Crystal record: CaPCl (I4mm)

The starting structure is that of SrO2 (I4/mmm), with O replaced by equal parts of P and Cl and Sr replaced by Ca in one ordered arrangement.

How was it computed?
The geometry is from PBEsol (VASP, 450 eV cutoff) under symmetry constraints. Single-point runs followed with TPSS (Quantum ESPRESSO). Values from the machine-learned potential PET-OMat-S follow a separate relaxation.

Computing times, on virtual CPUs of a shared server
Method | k-points | One run
PBEsol (VASP) | 13×13×13 | not given
TPSS (Quantum ESPRESSO) | 13×13×13 | 9.2 min on 2 CPUs
PET-OMat-S | n/a | under 1 s on 1 CPU
One run is the wall time to compute the 3-atom cell from scratch, at fixed geometry with those k-points, plus any analysis of its bands, orbitals and charges, which differs between methods.

A machine-learned potential finds that this structure, once disturbed, distorts and gains at least 59 meV per atom. The formation energy's elemental references include orthorhombic P.

Where are the atoms?
The crystal is tetragonal (I4mm). Its primitive cell in fractional coordinates:
a, b, c = 5.766, 5.766, 5.766 Å; α, β, γ = 138.69°, 138.69°, 59.85°
P 0.4251 0.4251 0
Cl 0.647 0.647 0
Ca 0.9279 0.9279 0

Ca has 1 Cl at 2.81 and 4 P at 2.88 Å.

What does the calculation predict?
Property | PBEsol | PET-OMat-S | TPSS
Band gap (eV) | 0.00 | n/a | 0.28
Formation energy (eV/atom) | −0.845 | −0.937 | n/a
Volume per atom (Å³) | 27.56 | 29.82 | n/a
Highest TO phonon at Γ (cm⁻¹) | n/a | 365 | n/a

It has no band gap in PBEsol.

What is known of its stability?
At 0 K, local-orbital optB88-vdW in the program CP2K finds it unstable, with imaginary vibration at the zone centre (down to 118i cm⁻¹).